Crystal record: LaHg2Al (Fm-3m)

This crystal was derived from LaHg2Tl (R-3m) by replacing Tl by Al.

Method
Structure relaxed by PBEsol in the program VASP. Relaxed separately: the machine-learned potential PET-MAD-S 1.6, r2SCAN (VASP) and BLYP (Quantum ESPRESSO).

Computing times, on virtual CPUs of a shared Intel Xeon server
Method | k-points | One run
PBEsol (VASP) | 8×8×8 | not given
BLYP (Quantum ESPRESSO) | 8×8×8 | 95 s on 2 CPUs
r2SCAN (VASP) | 8×8×8 | not given
HSE06 (VASP) | 5×5×5 | not given
PET-MAD-S 1.6 | n/a | under 1 s on 1 CPU
One run is the wall time to compute the 4-atom cell from scratch, at fixed geometry with those k-points, plus any analysis of its bands, orbitals and charges, which differs between methods.

Structure
Cubic, Fm-3m (No. 225), with a = 7.226 Å
La 4b (0, 0, 1/2)
Hg 8c (1/4, 1/4, 1/4)
Al 4a (0, 0, 0)

Properties
Property | PBEsol | PET-MAD-S 1.6 | r2SCAN | BLYP
Formation energy (eV/atom) | −0.442 | −0.397 | n/a | n/a
Volume per atom (Å³) | 23.59 | 24.04 | 24.44 | 27.13
Bulk modulus (GPa) | 70 | 70 | 65 | n/a
Shear modulus (GPa) | 7 | 9 | 3 | n/a
Debye temperature from elasticity (K) | 100 | 111 | 64 | n/a
Highest TO phonon at Γ (cm⁻¹) | 139 | 148 | n/a | n/a

It has no band gap in PBEsol.

Stability
At 0 K, PBEsol finds no imaginary vibration at the zone centre, though local-orbital LDA in the program CP2K finds almost no stiffness against one strain.